Relaxed structures: Cs3La3Si2I4

One point defect at a time was put into Cs3La3Si2I4: Si vacancy (site 1 of 2); I vacancy (site 2 of 4). The perfect cell has 24 atoms. Its lattice was held, and the atoms relaxed.

A neutral Si vacancy (site 1 of 2) in Cs3La3Si2I4 (Cc), 24-atom cell, spin-polarized, relaxed in PBE:
23
Lattice="5.1214 -7.2629 0.0771 5.1214 7.2629 0.0771 -4.8953 0 14.7975" pbc="T T T"
La 7.237 2.181 0.134
Cs 6.174 -5.424 0.227
I 1.933 -1.817 0.208
I 6.008 -0.931 0.57
I 4.295 2.77 1.796
La 4.064 -2.369 2.799
La 8.095 -1.585 2.946
I 1.032 -1.811 4.289
Cs 1.73 1.85 4.587
Si 6.002 -1.786 4.906
Cs 6.617 1.809 5.419
Cs 3.806 5.526 7.399
La 4.58 -2.059 7.594
I -0.365 1.912 7.692
I 3.635 1.189 8.048
I 1.66 -3.115 9.07
Si 1.124 5.466 9.849
La 1.53 2.601 10.397
La 5.829 1.105 10.485
I -1.41 1.785 11.863
Cs -0.626 -1.842 11.971
Si 3.639 1.827 12.321
Cs 4.059 -1.85 12.959

A neutral I vacancy (site 2 of 4) in Cs3La3Si2I4 (Cc), 24-atom cell, spin-polarized, relaxed in PBE:
23
Lattice="5.1214 -7.2629 0.0771 5.1214 7.2629 0.0771 -4.8953 0 14.7975" pbc="T T T"
I 2.143 -1.906 0.212
La 7.05 2.082 0.203
I 6.059 -1.133 0.665
I 4.113 3.196 1.628
Si 3.57 -5.443 2.483
La 3.967 -2.565 2.964
La 8.223 -1.063 3.109
I 1.063 -1.733 4.42
Cs 1.926 1.898 4.504
Si 6.012 -1.759 4.92
Cs 6.46 1.876 5.62
Cs 3.775 5.626 7.485
La 4.586 -2.086 7.578
I -0.08 1.911 7.589
I 1.644 -3.273 8.912
Si 1.079 5.452 9.857
La 5.651 1.069 10.404
La 1.492 2.597 10.398
I -1.456 1.732 11.712
Cs -0.568 -1.893 11.911
Si 3.538 1.745 12.326
Cs 4.109 -1.904 13.018
Cs 1.35 -5.553 14.816
